Trigonal Zr3Mg2 from first principles

This crystal was modelled from Ti3Al2 (R-3m) by replacing Al by Mg, then replacing Ti by Zr.

Our DFT code relaxed the cell in r2SCAN, with our DFT code's soft PAW datasets, plane waves to 500 eV, Gaussian smearing of 0.1 eV. That geometry also served for the hybrid HSE06 (VASP). A copy was also relaxed with PBEsol (our DFT code).

Computing times, on virtual CPUs of a shared AMD EPYC server
Method | k-points | One run
r2SCAN (our DFT code) | 9×9×9 | 39 s on 1 CPU
PBEsol (our DFT code) | 9×9×9 | 28 s on 1 CPU
r2SCAN (our DFT code, second run) | 9×9×9 | 41 s on 1 CPU
TM (VASP) | 9×9×9 | not given
HSE06 (VASP) | 8×8×8 | not given
One run is the wall time to compute the 5-atom cell from scratch, at fixed geometry with those k-points, plus any analysis of its bands, orbitals and charges, which differs between methods. HSE06 (VASP) takes its exact exchange from every second k-point along each axis.

A machine-learned potential finds that this structure, once disturbed, distorts and gains at least 27 meV per atom. HSE06 tends to make a metal's bands too wide and its moments too large, so a GGA is often nearer to measurement. The density of states is a broadened average over interpolated bands, and can be 20% or more from the value at the Fermi level itself.

The crystal is trigonal (R-3m). Its primitive cell in POSCAR format:
Zr3Mg2
1.0
2.5048 -1.4461 5.1388
0 2.8923 5.1388
-2.5048 -1.4461 5.1388
Mg Zr
2 3
Direct
0.4081 0.4081 0.4081
0.5919 0.5919 0.5919
0 0 0
0.2103 0.2103 0.2103
0.7897 0.7897 0.7897

Property | r2SCAN | HSE06 | PBEsol
Formation energy (eV/atom) | 0.119 | n/a | 0.136
Volume per atom (Å³) | 22.34 | n/a | 21.58
Bulk modulus (GPa) | n/a | n/a | 78
Density of states at E_F (states/eV per atom) | 1.28 | 0.94 | 1.37
Shear modulus (GPa) | n/a | n/a | 22

It has no band gap in r2SCAN, and the states at the Fermi level are mainly Zr d. It has none in HSE06 either. The force field EAM disagrees on the bulk modulus, giving 122 GPa. The hybrid HSE06 in our DFT code has no result, as its electronic state failed the program's own checks.

At 0 K, r2SCAN finds no imaginary vibration at the zone centre, though the machine-learned potential MACE-MPA-0 finds it unstable, with imaginary vibration in a supercell of 40 atoms (down to 26i cm⁻¹). In r2SCAN it is unstable against its elements.